Cubic ZrRh2Cu from first principles

ZrRh2Cu was derived from NbRh2Cu (Fm-3m) by replacing Nb by Zr.

Method
r2SCAN: meta-GGA DFT (our DFT code), gave the structure
HSE06: hybrid DFT (our DFT code), relaxed for itself

Computing times, on virtual CPUs of a shared AMD EPYC server
Method | k-points | One run
r2SCAN (our DFT code) | 11×11×11 | 29 s on 1 CPU
r2SCAN-L (VASP) | 11×11×11 | not given
r2SCAN+D3(BJ) (our DFT code) | 11×11×11 | 31 s on 1 CPU
HSE06 (our DFT code) | 9×9×9 | 48 s on 4 CPUs
HISS+SOC (our DFT code) | 9×9×9 | 68 s on 16 CPUs
PBEsol+DMFT (w2dynamics) | 16×16×16 | not given
One run is the wall time to compute the 4-atom cell from scratch, at fixed geometry with those k-points, plus any analysis of its bands, orbitals and charges, which differs between methods. DMFT's k-points and times are for primitive cells, which can have fewer atoms, and one run covers its bands and all the iterations of its loop.

The plasma energy is the unscreened one, from the bands' slopes on the Fermi surface, which was sampled on a fine grid of its own, and not on the k-mesh. It is not the plasmon's energy, which is shifted by transitions between bands. Among metals that have been measured, Drude fits to optical data mostly come within 10% of such values for simple and noble metals. They are up to about 40% lower for transition metals and their compounds, and lower still for strongly correlated ones. The product ρλ of resistivity and mean free path follows from the Fermi surface alone, which was sampled on a fine grid of its own, and not on the k-mesh. It assumes one mean free path λ for all electrons, and gives neither ρ nor λ by itself. The smaller it is, the less resistivity a thin film's or wire's surfaces add. As a guide to real films it is rough: among metals that have been measured, fits to resistivity against thickness match it for some, and are larger for most, at times tenfold. HSE06 tends to make a metal's bands too wide and its moments too large, so a GGA is often nearer to measurement.

Structure
The crystal is cubic (Fm-3m). Its primitive cell in extended XYZ format, in Å:
4
Lattice="0 3.1086 3.1086 3.1086 0 3.1086 3.1086 3.1086 0" pbc="T T T"
Cu 3.109 3.109 3.109
Zr 0 0 0
Rh 1.554 1.554 1.554
Rh 4.663 4.663 4.663

Stability
At 0 K, PBEsol in our DFT code finds an imaginary vibration in a supercell of 256 atoms, which may only come from too few k-points, though HSE06 finds no imaginary vibration at the zone centre.

Properties
Method | Formation energy (eV/atom) | Volume per atom (Å³) | Drude plasma energy (mean over directions), in eV | Resistivity times mean free path, ρλ (mean over directions), in 10⁻¹⁶ Ω m²
r2SCAN | −0.579 | 15.02 | 4.41 | 10.6
HSE06 | −0.720 | 14.99 | n/a | n/a

It has no band gap in r2SCAN. It has none in HSE06 or HISS+SOC either. Dynamical mean-field theory (PBEsol+DMFT in w2dynamics; U = 4.5 eV and J = 0.67 eV on Rh d) describes the paramagnet at 600 K. Such results depend on U and J. The paramagnet is a Fermi liquid. It has a mass enhancement of 1.1 and no large unscreened d moment.